Monoclinic Ag2In2Se3S from first principles

Ag2In2Se3S was built from AgInS2 (Pmn21) by replacing 75% of the S by Se in an ordered pattern.

We optimised the atoms and lattice with plane-wave r2SCAN in our DFT code, keeping the symmetry. For comparison we relaxed it with PBEsol (our DFT code), the machine-learned potential PET-OMat-S and MS0 (VASP).

Computing times, on virtual CPUs of a shared AMD EPYC server
Method | k-points | One run
r2SCAN (our DFT code) | 10×5×7 | 3.9 min on 1 CPU
PBEsol (our DFT code) | 10×5×7 | 2.2 min on 1 CPU
LAK (VASP) | 10×5×7 | not given
MS0 (VASP) | 10×5×7 | not given
HISS (our DFT code) | 8×4×6 | 87 s on 8 CPUs
HSE06 (our DFT code) | 8×4×6 | 89 s on 8 CPUs
PET-OMat-S | n/a | under 1 s on 1 CPU
One run is the wall time to compute the 8-atom cell from scratch, at fixed geometry with those k-points, plus any analysis of its bands, orbitals and charges, which differs between methods.

The formation energy's elemental references include the S8 molecule. MS0 is the first meta-GGA “made simple”. The density of states is a broadened average over interpolated bands, and can be 20% or more from the value at the Fermi level itself.

Property | r2SCAN | PBEsol | PET-OMat-S | MS0
Formation energy (eV/atom) | −0.481 | −0.329 | −0.377 | −0.356
Volume per atom (Å³) | 27.50 | 26.61 | 28.34 | 27.51
Bulk modulus (GPa) | n/a | 52 | 39 | n/a
Density of states within 0.4 eV of E_F (states/eV per atom) | 0.06 | 0.08 | n/a | 0.06
Shear modulus (GPa) | n/a | 13 | 12 | n/a
Debye temperature from elasticity (K) | n/a | 170 | 167 | n/a

It has no band gap in r2SCAN, and the states at the Fermi level are mainly Se p, Ag d and S p.

At 0 K, r2SCAN finds no imaginary vibration at the zone centre. Its r2SCAN energy of mixing from AgInS2 and AgInSe2 in the Pmn21 structure is −4 meV/atom.

The crystal is monoclinic, Pm (No. 6), with a = 5.971 Å, b = 4.305 Å, c = 8.559 Å, β = 90.1°. Its sites are Se 1a (0.728, 0, 0.636), 1b (0.225, 1/2, 0.371), 1a (0.730, 0, 0.121); S 1b (0.232, 1/2, 0.865); Ag 1a (0.036, 0, 0.904), 1b (0.485, 1/2, 0.098); In 1a (0.954, 0, 0.369), 1b (0.460, 1/2, 0.635).